Computed properties of Na2BaS2 (I4/mmm)

Na2BaS2 was modelled from Li2BaS2 (I4/mmm) by replacing Li by Na.

How was it computed?
We optimised the atoms and lattice with plane-wave HSE06 in VASP, keeping the symmetry. We then ran all-electron LDA+SOC (FLEUR) on the result. For comparison we relaxed it with r2SCAN (VASP).

Computing times, on virtual CPUs of a shared AMD EPYC server
Method | k-points | One run
HSE06 (VASP) | 4×4×4 | not given
r2SCAN (VASP) | 6×6×6 | not given
LDA+SOC (FLEUR) | 6×6×6 | 11 min on 1 CPU
rSCAN (Quantum ESPRESSO) | 6×6×6 | not given
r2SCAN0 (VASP) | 4×4×4 | not given
One run is the wall time to compute the 5-atom cell from scratch, at fixed geometry with those k-points, plus any analysis of its bands, orbitals and charges, which differs between methods. Semilocal runs correct the energies, forces and stresses of HSE06 (VASP) and r2SCAN0 (VASP) for a coarse k-mesh, and a single run's time leaves them out.

A machine-learned potential finds that this structure, once disturbed, distorts and gains at least 53 meV per atom. The formation energy's elemental references include the S8 molecule. The HSE06 k-mesh is coarse, which can put its gap about 0.05 eV off.

Where are the atoms?
data_Na2BaS2
_symmetry_space_group_name_H-M 'I4/mmm'
_symmetry_Int_Tables_number 139
_cell_length_a 4.169
_cell_length_b 4.169
_cell_length_c 14.188
_cell_angle_alpha 90
_cell_angle_beta 90
_cell_angle_gamma 90
loop_
_atom_site_label
_atom_site_fract_x
_atom_site_fract_y
_atom_site_fract_z
Na1 0 0.5 0.25
S1 0 0 0.3755
Ba1 0 0 0

What does the calculation predict?
Method | Band gap (eV) | Formation energy (eV/atom) | Volume per atom (Å³) | Harmonic-mean hole mass (m_e)
HSE06 | 3.33 | −1.468 | 24.66 | n/a
r2SCAN | 2.73 | −1.614 | 24.68 | 0.79
LDA+SOC | 2.15 | n/a | n/a | 0.64

In HSE06 the gap is nearly direct; the valence edge is mainly S p; the conduction edge is mainly Ba d. r2SCAN0 typically makes a semiconductor's gap 0.7 eV too wide. The hybrid r2SCAN0 in the program VASP disagrees on the band gap, giving 4.26 eV.

What is known of its stability?
At 0 K, PBEsol in the program VASP finds no imaginary vibration at the zone centre, though the machine-learned potential PET-OMat-S finds a vibration that is very soft or unstable.